Computed properties of BaCaLi2P2 (P-3m1)

BaCaLi2P2 was derived from BaCaAg2P2 (P-3m1) by replacing Ag by Li.

Method
We optimised the atoms and lattice with plane-wave r2SCAN in VASP, keeping the symmetry. We then ran the hybrid HSE06 (VASP) on the result.

Computing times, on virtual CPUs of a shared Intel Xeon server
Method | k-points | One run
r2SCAN (VASP) | 7×7×3 | not given
r2SCAN (GPAW) | 7×7×3 | 68 s on 2 CPUs
TPSS (Quantum ESPRESSO) | 7×7×3 | not given
HSE06 (VASP) | 4×4×2 | not given
M05 (VASP) | 4×4×2 | not given
One run is the wall time to compute the 6-atom cell from scratch, at fixed geometry with those k-points, plus any analysis of its bands, orbitals and charges, which differs between methods.

The formation energy's elemental references include orthorhombic P. A mobility here is the drift mobility that phonons alone allow, with no impurities, defects or alloy disorder; a Hall mobility can be 0.6 to 2 times that. It is from the Boltzmann equation at the r2SCAN geometry, with bands fitted to a separate HSE06 run and spin–orbit coupling added. The phonons and couplings are PBEsol's, as the program for them takes no meta-GGA. The phonons are adjusted to match the speeds of sound and zone-centre vibrations of r2SCAN (VASP), and PBEsol's permittivity is lowered by a rule tuned to measured ones. In tests with r2SCAN the mobility was 0.7 to 1.2 times the highest measured one for the purest crystals (Si, Ge, GaAs and InP). Across 33 crystals this ratio was typically 1.3, as it was with PBEsol, and between 0.8 and 5 in four cases out of five. A change of under about 10% can be numerical.

Structure
The crystal is trigonal (P-3m1). Its primitive cell in JSON:
{"lattice_angstrom": [[4.4133, 0.0, 0.0], [-2.2067, 3.822, 0.0], [0.0, 0.0, 7.8316]], "species": ["P", "P", "Ca", "Li", "Li", "Ba"], "fractional": [[0.3333, 0.6667, 0.7158], [0.6667, 0.3333, 0.2842], [0.0, 0.0, 0.5], [0.3333, 0.6667, 0.3197], [0.6667, 0.3333, 0.6803], [0.0, 0.0, 0.0]]}

Stability
At 0 K, r2SCAN finds no imaginary vibration at the zone centre.

Properties
Property | r2SCAN | HSE06
Band gap (eV) | 1.07 | 1.39
Formation energy (eV/atom) | −1.151 | n/a
Volume per atom (Å³) | 22.02 | n/a
Electron mobility at 300 K (mean over directions), in cm²/(V s) | 42.5 | n/a

In r2SCAN the gap is indirect; the valence edge is mainly P p. M05 typically makes a semiconductor's gap 0.8 eV too wide. The hybrid M05 in the program VASP disagrees on the band gap, giving 2.19 eV. Local-orbital PBEsol in the program SIESTA disagrees on the band gap, giving 0.54 eV.